Relaxed structures: In3As2Sb

In In3As2Sb, every In atom was replaced by Al or Ga. Each began in the structure of In3As2Sb, and the atoms and the lattice relaxed within its symmetry.

In3As2Sb (Imm2), relaxed in PBE (VASP):
{"group": "Imm2", "cell": {"a": 4.485, "b": 13.447, "c": 6.329}, "sites": [["As", "4d", 0, 0.1682, 0.0007], ["In", "2a", 0, 0, 0.7713], ["In", "4d", 0, 0.3254, 0.7395], ["Sb", "2b", 0, 0.5, 0.9982]]}

Ga3As2Sb (Imm2), relaxed in PBE (VASP):
{"group": "Imm2", "cell": {"a": 4.181, "b": 12.526, "c": 5.898}, "sites": [["As", "4d", 0, 0.1683, 0.0001], ["Ga", "2a", 0, 0, 0.7731], ["Ga", "4d", 0, 0.3248, 0.7387], ["Sb", "2b", 0, 0.5, 0.9992]]}

Ga3As2Sb (Imm2), held on the lattice of In3As2Sb, relaxed in PBE (VASP):
{"group": "Imm2", "cell": {"a": 4.485, "b": 13.447, "c": 6.329}, "sites": [["As", "4d", 0, 0.1679, 0.0014], ["Ga", "2a", 0, 0, 0.2296], ["Ga", "4d", 0, 0.3251, 0.2598], ["Sb", "2b", 0, 0.5, 0.9979]]}
